Relaxed structures: Al4C3

A uniaxial stress strained Al4C3 along [0001]. Positive strain is tensile. The atoms and the rest of the lattice relaxed, so that the only stress is the imposed one.

Al4C3 (R-3m), relaxed in PBEsol (Quantum ESPRESSO):
{"group": "R-3m", "cell": {"a": 3.338, "c": 24.986}, "sites": [["Al", "6c", 0, 0, 0.13], ["Al", "6c", 0, 0, 0.2935], ["C", "3a", 0, 0, 0], ["C", "6c", 0, 0, 0.2166]]}

Al4C3 (R-3m), +0.75% uniaxial strain along [0001], relaxed in PBEsol (Quantum ESPRESSO):
{"group": "R-3m", "cell": {"a": 3.336, "c": 25.173}, "sites": [["Al", "6c", 0, 0, 0.13], ["Al", "6c", 0, 0, 0.2935], ["C", "3a", 0, 0, 0], ["C", "6c", 0, 0, 0.2167]]}

Al4C3 (R-3m), +0.75% uniaxial strain along [0001], relaxed in LDA (VASP):
{"group": "R-3m", "cell": {"a": 3.315, "c": 25.014}, "sites": [["Al", "6c", 0, 0, 0.1301], ["Al", "6c", 0, 0, 0.2935], ["C", "3a", 0, 0, 0], ["C", "6c", 0, 0, 0.2168]]}

Al4C3 (R-3m), +1.5% uniaxial strain along [0001], relaxed in PBEsol (Quantum ESPRESSO):
{"group": "R-3m", "cell": {"a": 3.333, "c": 25.36}, "sites": [["Al", "6c", 0, 0, 0.13], ["Al", "6c", 0, 0, 0.2934], ["C", "3a", 0, 0, 0], ["C", "6c", 0, 0, 0.2169]]}

Al4C3 (R-3m), +1.5% uniaxial strain along [0001], relaxed in LDA (VASP):
{"group": "R-3m", "cell": {"a": 3.313, "c": 25.2}, "sites": [["Al", "6c", 0, 0, 0.1301], ["Al", "6c", 0, 0, 0.2935], ["C", "3a", 0, 0, 0], ["C", "6c", 0, 0, 0.2169]]}

Al4C3 (R-3m), +2.25% uniaxial strain along [0001], relaxed in PBEsol (Quantum ESPRESSO):
{"group": "R-3m", "cell": {"a": 3.33, "c": 25.548}, "sites": [["Al", "6c", 0, 0, 0.13], ["Al", "6c", 0, 0, 0.2934], ["C", "3a", 0, 0, 0], ["C", "6c", 0, 0, 0.217]]}

Al4C3 (R-3m), +2.25% uniaxial strain along [0001], relaxed in LDA (VASP):
{"group": "R-3m", "cell": {"a": 3.31, "c": 25.386}, "sites": [["Al", "6c", 0, 0, 0.13], ["Al", "6c", 0, 0, 0.2935], ["C", "3a", 0, 0, 0], ["C", "6c", 0, 0, 0.2171]]}

Al4C3 (R-3m), +2.25% uniaxial strain along [0001], other dimensions held, relaxed in PBEsol (Quantum ESPRESSO):
{"group": "R-3m", "cell": {"a": 3.338, "c": 25.548}, "sites": [["Al", "6c", 0, 0, 0.13], ["Al", "6c", 0, 0, 0.2934], ["C", "3a", 0, 0, 0], ["C", "6c", 0, 0, 0.217]]}

Al4C3 (R-3m), +2.25% uniaxial strain along [0001], other dimensions held, relaxed in LDA (VASP):
{"group": "R-3m", "cell": {"a": 3.318, "c": 25.386}, "sites": [["Al", "6c", 0, 0, 0.13], ["Al", "6c", 0, 0, 0.2935], ["C", "3a", 0, 0, 0], ["C", "6c", 0, 0, 0.2171]]}
